Relaxed structures: Ag2PdSnF8

Films of Ag2PdSnF8 with (110) faces were cut to different thicknesses. Each has the bulk's composition, and bare surfaces. Indices refer to the conventional cell of the ordered crystal (P-1). The in-plane lattice was held at the bulk's, and all atoms relaxed.

Ag2PdSnF8 (P-1), relaxed in PBEsol (GPAW):
{"group": "P-1", "cell": {"a": 4.966, "b": 5.231, "c": 7.132, "alpha": 84.92, "beta": 87.49, "gamma": 84.78}, "sites": [["Ag", "2i", 0.4479, 0.5089, 0.7537], ["F", "2i", 0.1267, 0.2897, 0.3393], ["F", "2i", 0.1329, 0.1362, 0.7376], ["F", "2i", 0.3073, 0.7361, 0.0088], ["F", "2i", 0.3468, 0.7884, 0.4673], ["Pd", "1a", 0, 0, 0], ["Sn", "1b", 0, 0, 0.5]]}

The (110) surface of Ag2PdSnF8 (P-1), 3.7 Å film, relaxed in r2SCAN (VASP):
12
Lattice="7.2088 -0.0261 0 -0.2783 6.8266 0 0 0 16.1201" pbc="T T F"
F 2.215 2.593 6.643
F 4.926 3.519 7.115
F 2.746 5.39 7.278
Ag 1.489 0.413 7.622
F 6.725 5.549 7.961
Sn 3.125 3.594 8.06
Pd 6.73 3.581 8.06
F 6.734 1.612 8.159
Ag 4.761 6.774 8.498
F 3.505 1.797 8.842
F 1.324 3.668 9.005
F 4.035 4.594 9.477

The (110) surface of Ag2PdSnF8 (P-1), 3.7 Å film, relaxed in PBEsol (GPAW):
12
Lattice="7.1311 0.0023 0 -0.2483 6.8744 0 0 0 16.1201" pbc="T T F"
F 2.244 2.494 6.71
F 4.895 3.592 7.081
F 2.606 5.34 7.174
Ag 1.451 0.361 7.542
F 6.653 5.61 8.011
F 6.69 1.656 8.109
Sn 3.106 3.632 8.06
Pd 6.671 3.633 8.06
Ag 5.009 0.028 8.578
F 3.606 1.923 8.946
F 1.316 3.671 9.039
F 3.968 4.769 9.41

The (110) surface of Ag2PdSnF8 (P-1), 7.5 Å film, relaxed in r2SCAN (VASP):
24
Lattice="7.2088 -0.0261 0 -0.2783 6.8266 0 0 0 19.8506" pbc="T T F"
F 2.224 2.726 6.535
F 5.022 3.5 7.06
F 2.965 5.418 7.39
Ag 1.582 0.369 7.887
F 6.822 5.492 7.902
Sn 3.22 3.54 7.984
Pd 6.811 3.532 8.022
F 6.8 1.575 8.162
Ag 4.897 6.678 8.48
F 3.569 1.687 8.621
F 1.417 3.628 8.968
F 4.109 4.302 9.569
F 1.662 6.492 10.281
F 4.633 0.339 10.883
F 2.481 2.28 11.229
Ag 0.874 4.115 11.371
F 6.459 2.366 11.688
Pd 6.447 0.409 11.828
Sn 2.829 0.427 11.867
F 6.158 5.276 11.949
Ag 4.468 3.599 11.963
F 2.806 5.376 12.461
F 1.027 0.467 12.79
F 3.826 1.241 13.316

The (110) surface of Ag2PdSnF8 (P-1), 7.5 Å film, relaxed in PBEsol (GPAW):
24
Lattice="7.1311 0.0023 0 -0.2483 6.8744 0 0 0 19.8506" pbc="T T F"
F 2.197 3.018 6.414
F 4.998 3.607 6.979
F 2.99 5.583 7.445
Sn 3.2 3.658 7.92
F 6.75 5.608 7.89
Ag 1.537 0.391 7.965
Pd 6.755 3.642 7.982
F 6.749 1.676 8.096
Ag 4.881 6.85 8.433
F 3.484 1.759 8.475
F 1.414 3.7 8.965
F 4.109 4.298 9.535
F 1.643 6.596 10.315
F 4.586 0.319 10.886
F 2.516 2.261 11.376
Ag 0.871 4.044 11.418
F 6.382 2.346 11.755
Sn 2.8 0.362 11.931
Pd 6.376 0.38 11.869
Ag 4.463 3.628 11.885
F 6.133 5.289 11.961
F 2.762 5.311 12.405
F 1.002 0.413 12.872
F 3.804 1.002 13.437

The (110) surface of Ag2PdSnF8 (P-1), 11.2 Å film, relaxed in r2SCAN (VASP):
36
Lattice="7.2088 -0.0261 0 -0.2783 6.8266 0 0 0 23.5811" pbc="T T F"
F 2.165 2.699 6.591
F 4.972 3.498 7.114
F 2.898 5.384 7.416
Ag 1.528 0.37 7.87
F 6.798 5.47 7.936
Sn 3.165 3.517 8.041
Pd 6.766 3.512 8.079
F 6.738 1.555 8.217
Ag 4.839 6.647 8.38
F 3.539 1.655 8.637
F 1.37 3.589 9.04
F 4.068 4.288 9.609
F 1.697 6.489 10.231
F 4.727 0.318 10.834
F 2.631 2.242 11.231
F 6.536 2.311 11.644
Ag 0.984 4.02 11.583
Sn 2.924 0.374 11.791
Pd 6.529 0.361 11.791
F 6.243 5.236 11.937
Ag 4.586 3.554 11.998
F 2.939 5.332 12.35
F 1.122 0.429 12.748
F 3.874 1.085 13.35
F 1.502 3.286 13.972
F 4.201 3.985 14.541
F 2.031 5.919 14.944
Ag 0.731 0.927 15.201
F 6.041 5.993 15.364
Pd 6.013 4.035 15.502
Sn 2.405 4.057 15.54
F 5.982 2.077 15.645
Ag 4.321 0.377 15.711
F 2.672 2.189 16.165
F 0.598 4.076 16.467
F 3.405 4.875 16.99

The (110) surface of Ag2PdSnF8 (P-1), 11.2 Å film, relaxed in PBEsol (GPAW):
36
Lattice="7.1311 0.0023 0 -0.2483 6.8744 0 0 0 23.5811" pbc="T T F"
F 2.146 2.935 6.461
F 4.938 3.569 7.002
F 2.928 5.51 7.475
Ag 1.492 0.364 7.896
F 6.732 5.552 7.874
Sn 3.148 3.587 7.97
Pd 6.712 3.586 7.983
F 6.69 1.617 8.073
Ag 4.836 6.778 8.291
F 3.459 1.675 8.468
F 1.358 3.629 8.997
F 4.071 4.224 9.574
F 1.673 6.578 10.244
F 4.683 0.315 10.79
F 2.629 2.264 11.235
Ag 0.987 4.009 11.607
F 6.444 2.347 11.67
Sn 2.894 0.388 11.791
Pd 6.46 0.389 11.791
F 6.228 5.306 11.911
Ag 4.554 3.642 11.975
F 2.912 5.386 12.346
F 1.105 0.461 12.791
F 3.868 1.072 13.337
F 1.469 3.426 14.007
F 4.183 4.021 14.584
F 2.082 5.975 15.113
Ag 0.704 0.872 15.29
F 5.981 6.035 15.508
Sn 2.392 4.063 15.611
Pd 5.959 4.067 15.598
Ag 4.297 0.412 15.685
F 5.94 2.1 15.707
F 2.613 2.141 16.106
F 0.602 4.081 16.58
F 3.394 4.715 17.12
